Relaxed structures: Zr2NiZnGe2

Films of Zr2NiZnGe2 with (010) faces were cut to different thicknesses. Each has the bulk's composition, and bare surfaces. Indices refer to the conventional cell of the ordered crystal (Immm). On the tetragonal axes of the simpler crystal in which Ni and Zn aren't told apart, (010) is of the type {100}. The in-plane lattice was held at the bulk's, and all atoms relaxed.

The (010) surface of Zr2NiZnGe2 (Immm), 3.8 Å film, relaxed in PBEsol (VASP):
12
Lattice="13.5328 0 0 0 3.7128 0 0 0 14.9133" pbc="T T F"
Zn 0 0 6.432
Ge 5.211 1.856 6.381
Ge 8.322 1.856 6.381
Ni 6.766 0 6.666
Zr 2.333 1.856 6.74
Zr 11.2 1.856 6.74
Zr 4.434 0 8.174
Zr 9.099 0 8.174
Ni 0 1.856 8.248
Ge 1.556 0 8.532
Ge 11.977 0 8.532
Zn 6.766 1.856 8.481

The (010) surface of Zr2NiZnGe2 (Immm), 5.7 Å film, relaxed in PBEsol (VASP):
18
Lattice="13.5328 0 0 0 3.7128 0 0 0 16.8266" pbc="T T F"
Zn 0 0 6.357
Ge 5.154 1.856 6.4
Ge 8.379 1.856 6.4
Zr 2.318 1.856 6.615
Zr 11.215 1.856 6.615
Ni 6.766 0 6.686
Ge 1.623 0 8.413
Zr 4.419 0 8.413
Zr 9.114 0 8.413
Ge 11.91 0 8.413
Ni 0 1.856 8.413
Zn 6.766 1.856 8.413
Ni 6.766 0 10.14
Zr 2.318 1.856 10.211
Zr 11.215 1.856 10.211
Ge 5.154 1.856 10.427
Ge 8.379 1.856 10.427
Zn 0 0 10.47

The (010) surface of Zr2NiZnGe2 (Immm), 7.7 Å film, relaxed in PBEsol (VASP):
24
Lattice="13.5328 0 0 0 3.7128 0 0 0 18.7399" pbc="T T F"
Zn 0 0 6.402
Ge 5.158 1.856 6.36
Ge 8.374 1.856 6.36
Zr 2.302 1.856 6.624
Zr 11.231 1.856 6.624
Ni 6.766 0 6.668
Ni 0 1.856 8.328
Ge 1.682 0 8.433
Zr 4.461 0 8.381
Zr 9.072 0 8.381
Ge 11.851 0 8.433
Zn 6.766 1.856 8.381
Ge 5.085 1.856 10.307
Ge 8.448 1.856 10.307
Zn 0 0 10.359
Ni 6.766 0 10.412
Zr 2.306 1.856 10.359
Zr 11.227 1.856 10.359
Zr 4.465 0 12.116
Zr 9.068 0 12.116
Ni 0 1.856 12.072
Zn 6.766 1.856 12.338
Ge 1.608 0 12.38
Ge 11.925 0 12.38
